Relaxed structures: La2IrPd3Ga4

One point defect at a time was put into La2IrPd3Ga4: Pd-on-La antisite; Pd interstitial. The perfect cell has 30 atoms. Its lattice was held, and the atoms relaxed.

La2IrPd3Ga4 (P-4m2), relaxed in r2SCAN:
{"group": "P-4m2", "cell": {"a": 4.349, "c": 10.227}, "sites": [["Ga", "1c", 0.5, 0.5, 0.5], ["Ga", "1d", 0, 0, 0.5], ["Ga", "2g", 0, 0.5, 0.1243], ["Ir", "1a", 0, 0, 0], ["La", "2g", 0, 0.5, 0.7535], ["Pd", "1b", 0.5, 0.5, 0], ["Pd", "2g", 0, 0.5, 0.3703]]}

La2IrPd3Ga4 (P-4m2), relaxed in PBEsol:
{"group": "P-4m2", "cell": {"a": 4.299, "c": 10.202}, "sites": [["Ga", "1c", 0.5, 0.5, 0.5], ["Ga", "1d", 0, 0, 0.5], ["Ga", "2g", 0, 0.5, 0.1264], ["Ir", "1a", 0, 0, 0], ["La", "2g", 0, 0.5, 0.7538], ["Pd", "1b", 0.5, 0.5, 0], ["Pd", "2g", 0, 0.5, 0.3697]]}

A neutral Pd-on-La antisite in La2IrPd3Ga4 (P-4m2), 30-atom cell, relaxed in r2SCAN:
30
Lattice="4.3485 4.3485 0 8.697 -4.3485 0 0 0 -10.2267" pbc="T T T"
Pd 6.538 -2.213 -10.178
Pd 10.766 -2.186 -10.152
Ir 4.386 -0.073 -10.207
Ir 12.984 -0.017 -10.19
Ga 2.154 -0.047 -9.01
Ga 6.592 -0.08 -8.915
Ga 10.809 -0.023 -8.909
La 4.314 2.162 -7.778
Pd 8.711 -1.214 -7.729
La 8.698 2.139 -7.681
Pd 2.122 0.015 -6.518
Pd 6.478 -0.014 -6.407
Pd 10.939 -0.036 -6.414
Ga 6.658 -2.215 -5.158
Ga 8.722 -0.184 -5.222
Ga 6.458 2.209 -5.152
Ga 4.284 0.028 -5.139
Ga 2.173 2.121 -5.136
Ga 4.375 4.313 -5.107
Pd 8.717 2.101 -3.958
Pd 8.758 -2.246 -3.736
Pd 4.331 2.154 -3.715
La 6.552 -0.007 -2.552
La 2.17 -0.036 -2.457
La 10.851 -0.041 -2.479
Ga 4.406 -2.197 -1.363
Ga 8.658 -2.204 -1.244
Ga 4.306 2.151 -1.169
Ir 8.698 0.008 -0.092
Pd 6.573 2.094 -0.007

A neutral Pd-on-La antisite in La2IrPd3Ga4 (P-4m2), 30-atom cell, relaxed in PBEsol:
30
Lattice="4.2987 4.2987 0 8.5968 -4.298 0 0 0 -10.2023" pbc="T T T"
Pd 6.45 -2.174 -10.162
Ir 4.344 -0.076 -10.178
Ir 12.837 -0.015 -10.168
Pd 10.649 -2.159 -10.127
Ga 2.135 -0.053 -8.97
Ga 6.52 -0.075 -8.857
Ga 10.687 -0.012 -8.876
La 4.267 2.132 -7.765
Pd 8.627 -1.28 -7.729
La 8.598 2.112 -7.658
Pd 2.084 0.027 -6.509
Pd 6.42 -0.018 -6.384
Pd 10.818 -0.03 -6.419
Ga 8.636 -0.178 -5.211
Ga 6.581 -2.196 -5.138
Ga 4.231 0.024 -5.134
Ga 2.135 2.11 -5.129
Ga 6.382 2.188 -5.142
Ga 4.319 4.275 -5.087
Pd 8.616 2.075 -3.945
Pd 8.657 -2.208 -3.702
Pd 4.27 2.13 -3.71
La 6.476 -0.004 -2.556
La 10.731 -0.04 -2.457
La 2.132 -0.03 -2.444
Ga 4.345 -2.164 -1.395
Ga 8.556 -2.17 -1.245
Ga 4.261 2.12 -1.191
Ir 8.594 0.021 -0.082
Pd 6.5 2.066 -0.01

A neutral Pd interstitial in La2IrPd3Ga4 (P-4m2), 30-atom cell, relaxed in r2SCAN:
31
Lattice="4.3485 4.3485 0 8.697 -4.3485 0 0 0 -10.2267" pbc="T T T"
Ir 8.778 -0.069 -10.176
Ir 4.267 0.07 -10.176
Pd 6.529 -2.296 -10.108
Pd 2.175 2.175 -10.1
Pd 6.516 2.294 -10.108
Ir 4.348 4.348 -9.877
Ga 6.523 -0.001 -9.114
Ga 10.854 -0.062 -8.723
Ga 2.19 0.061 -8.725
La 4.348 -2.173 -7.654
La 8.667 -2.216 -7.593
La 4.38 2.215 -7.595
Pd 6.522 0.001 -6.674
Pd 2.236 -0.082 -6.213
Pd 10.81 0.082 -6.212
Ga 6.47 -2.014 -5.072
Ga 4.539 -0.061 -5.142
Ga 8.506 0.064 -5.144
Ga 6.574 2.015 -5.072
Ga 2.177 2.174 -5.103
Ga 4.348 4.346 -5.018
Pd 8.66 -2.043 -3.809
Pd 4.389 2.043 -3.802
Pd 4.348 -2.174 -3.678
Pd 8.696 -4.346 -2.465
La 2.647 -0.008 -2.532
La 10.398 0.007 -2.534
La 6.523 -0.001 -2.322
Ga 8.69 -2.266 -1.126
Ga 4.349 -2.174 -1.086
Ga 4.356 2.266 -1.129

A neutral Pd interstitial in La2IrPd3Ga4 (P-4m2), 30-atom cell, relaxed in PBEsol:
31
Lattice="4.2987 4.2987 0 8.5968 -4.298 0 0 0 -10.2023" pbc="T T T"
Pd 6.458 -2.282 -10.079
Ir 8.688 -0.07 -10.142
Ir 4.207 0.071 -10.142
Pd 2.149 2.15 -10.078
Pd 6.437 2.283 -10.079
Ir 0 0 -9.875
Ga 6.448 0 -9.087
Ga 10.737 -0.071 -8.672
Ga 2.159 0.072 -8.673
La 4.298 -2.149 -7.653
La 8.557 -2.181 -7.575
La 4.339 2.181 -7.576
Pd 6.448 0 -6.665
Pd 2.211 -0.084 -6.201
Pd 10.685 0.085 -6.201
Ga 6.394 -1.994 -5.055
Ga 4.48 -0.072 -5.131
Ga 8.415 0.073 -5.131
Ga 6.501 1.995 -5.055
Ga 2.15 2.149 -5.091
Ga 0 0 -5.016
Pd 8.558 -2.011 -3.792
Pd 4.338 2.011 -3.791
Pd 4.298 -2.149 -3.649
Pd 0 0 -2.476
La 2.62 -0.006 -2.525
La 10.275 0.006 -2.526
La 6.448 0 -2.297
Ga 8.585 -2.23 -1.156
Ga 4.31 2.231 -1.156
Ga 4.299 -2.149 -1.096
